Relaxed structures: HfZrTiSe6

One point defect at a time was put into a sheet of HfZrTiSe6: Zr vacancy; Hf vacancy; Se-on-Hf antisite. The perfect cell has 36 atoms. Its lattice was held, and the atoms relaxed.

A sheet of HfZrTiSe6, relaxed in PBE (Quantum ESPRESSO):
36
Lattice="12.8616 0 0 -6.4308 11.1385 0 0 0 16.1589" pbc="T T F"
Se -1.025 1.912 6.515
Se 5.406 1.912 6.515
Se 2.072 3.726 6.515
Se 8.503 3.726 6.515
Se -1.048 5.501 6.515
Se 5.383 5.501 6.515
Se -4.24 7.481 6.515
Se 2.191 7.481 6.515
Se -1.143 9.295 6.515
Se 5.288 9.295 6.515
Se -4.263 11.07 6.515
Se 2.168 11.07 6.515
Hf 0 0 8.079
Hf 6.431 0 8.079
Zr 3.215 1.856 8.079
Zr 9.646 1.856 8.079
Ti 0 3.713 8.079
Ti 6.431 3.713 8.079
Hf -3.215 5.569 8.079
Hf 3.215 5.569 8.079
Zr 0 7.426 8.079
Zr 6.431 7.426 8.079
Ti -3.215 9.282 8.079
Ti 3.215 9.282 8.079
Se 1.025 1.912 9.644
Se 7.455 1.912 9.644
Se -2.072 3.726 9.644
Se 4.359 3.726 9.644
Se 1.048 5.501 9.644
Se 7.478 5.501 9.644
Se -2.191 7.481 9.644
Se 4.24 7.481 9.644
Se -5.288 9.295 9.644
Se 1.143 9.295 9.644
Se -2.168 11.07 9.644
Se 4.263 11.07 9.644

A neutral Zr vacancy in a sheet of HfZrTiSe6, 36-atom cell, relaxed in PBE (Quantum ESPRESSO):
35
Lattice="12.8616 0 0 -6.4308 11.1385 0 0 0 16.1589" pbc="T T F"
Se -1.048 1.902 6.495
Se 8.53 3.72 6.495
Se -1.056 5.527 6.495
Se 5.387 5.526 6.495
Se -4.258 7.461 6.495
Se 2.188 7.493 6.501
Se -1.124 9.28 6.495
Se 5.279 9.287 6.501
Se 2.179 11.066 6.501
Se 5.418 1.938 6.634
Se 2.044 3.723 6.634
Se -4.246 11.047 6.634
Hf 0.016 0.009 8.079
Hf 6.415 0.009 8.079
Zr 9.646 1.876 8.079
Ti 0.049 3.684 8.079
Ti 6.382 3.684 8.079
Hf -3.215 5.569 8.079
Hf 3.215 5.551 8.079
Zr -0.017 7.416 8.079
Zr 6.448 7.416 8.079
Ti -3.215 9.339 8.079
Ti 3.215 9.282 8.079
Se 1.013 1.938 9.525
Se 4.387 3.723 9.525
Se -2.185 11.047 9.525
Se 7.479 1.902 9.664
Se -2.099 3.72 9.664
Se 1.044 5.526 9.664
Se 7.487 5.527 9.664
Se -2.172 7.461 9.664
Se 4.243 7.493 9.657
Se -5.307 9.28 9.664
Se 1.152 9.287 9.657
Se 4.252 11.066 9.657

A neutral Hf vacancy in a sheet of HfZrTiSe6, 36-atom cell, relaxed in PBE (Quantum ESPRESSO):
35
Lattice="12.8616 0 0 -6.4308 11.1385 0 0 0 16.1589" pbc="T T F"
Se 5.416 1.917 6.503
Se 2.09 3.741 6.496
Se 8.494 3.732 6.503
Se -1.071 5.524 6.495
Se 5.383 5.49 6.503
Se 2.182 7.449 6.495
Se -4.235 7.458 6.496
Se -1.111 9.304 6.495
Se 2.146 11.077 6.496
Se -1.022 1.976 6.597
Se 5.231 9.266 6.597
Se -4.209 11.036 6.597
Zr 3.177 1.834 8.079
Zr 9.685 1.834 8.079
Ti 0 3.655 8.079
Ti 6.431 3.713 8.079
Hf -3.209 5.573 8.079
Hf 3.209 5.573 8.079
Zr 0 7.426 8.079
Zr 6.431 7.47 8.079
Ti -3.266 9.311 8.079
Ti 3.266 9.311 8.079
Hf 0 11.131 8.079
Se 1.022 1.976 9.562
Se -5.231 9.266 9.562
Se 4.209 11.036 9.562
Se 7.446 1.917 9.655
Se -2.09 3.741 9.663
Se 4.368 3.732 9.655
Se 1.071 5.524 9.664
Se 7.479 5.49 9.655
Se -2.182 7.449 9.664
Se 4.235 7.458 9.663
Se 1.111 9.304 9.664
Se -2.146 11.077 9.663

A neutral Se-on-Hf antisite in a sheet of HfZrTiSe6, 36-atom cell, relaxed in PBE (Quantum ESPRESSO):
36
Lattice="12.8616 0 0 -6.4308 11.1385 0 0 0 16.1589" pbc="T T F"
Se 5.412 1.911 6.509
Se 2.084 3.736 6.513
Se 8.501 3.731 6.509
Se -1.048 5.507 6.502
Se 5.38 5.496 6.509
Se -4.237 7.466 6.513
Se 2.186 7.477 6.502
Se -1.138 9.293 6.502
Se 2.153 11.075 6.513
Se -0.995 1.917 6.565
Se 5.268 9.318 6.565
Se -4.273 11.042 6.565
Se 0 0 8.079
Hf 6.431 0.02 8.079
Zr 3.21 1.853 8.079
Zr 9.652 1.853 8.079
Ti 6.431 3.713 8.079
Ti 0 3.775 8.079
Hf 3.232 5.559 8.079
Hf 9.629 5.559 8.079
Zr 0 7.426 8.079
Zr 6.431 7.432 8.079
Ti -3.161 9.251 8.079
Ti 3.161 9.251 8.079
Se 0.995 1.917 9.594
Se -2.084 3.736 9.646
Se 4.237 7.466 9.646
Se -5.268 9.318 9.594
Se 4.273 11.042 9.594
Se -2.153 11.075 9.646
Se 7.45 1.911 9.65
Se 4.361 3.731 9.65
Se 1.048 5.507 9.657
Se 7.482 5.496 9.65
Se -2.186 7.477 9.657
Se 1.138 9.293 9.657
